Relaxed structures: HgTe

The crystal structure of HgTe was changed from P42/mnm to wurtzite or zinc blende. The composition was held, and the atoms and the lattice relaxed within each structure's symmetry.

HgTe (P42/mnm), relaxed in LDA (GPAW):
{"group": "P4_2/mnm", "cell": {"a": 7.86, "c": 4.546}, "sites": [["Hg", "4f", 0.1803, 0.1803, 0], ["Te", "4g", 0.1798, 0.8202, 0]]}

HgTe (P42/mnm), relaxed in TM (VASP):
{"group": "P4_2/mnm", "cell": {"a": 7.973, "c": 4.631}, "sites": [["Hg", "4f", 0.1789, 0.1789, 0], ["Te", "4g", 0.1817, 0.8183, 0]]}

HgTe (P42/mnm), relaxed in HSE06 (VASP):
{"group": "P4_2/mnm", "cell": {"a": 8.039, "c": 4.638}, "sites": [["Hg", "4f", 0.1805, 0.1805, 0], ["Te", "4g", 0.1799, 0.8201, 0]]}

HgTe (P63mc), relaxed in TM (VASP):
{"group": "P6_3mc", "cell": {"a": 4.609, "c": 7.567}, "sites": [["Hg", "2b", "1/3", "2/3", 0.001], ["Te", "2b", "1/3", "2/3", 0.375]]}

HgTe (F-43m), relaxed in r2SCAN (VASP):
{"group": "F-43m", "cell": {"a": 6.579}, "sites": [["Hg", "4a", 0, 0, 0], ["Te", "4d", 0.25, 0.25, 0.75]]}

HgTe (F-43m), relaxed in TM (VASP):
{"group": "F-43m", "cell": {"a": 6.529}, "sites": [["Hg", "4a", 0, 0, 0], ["Te", "4d", 0.25, 0.25, 0.75]]}
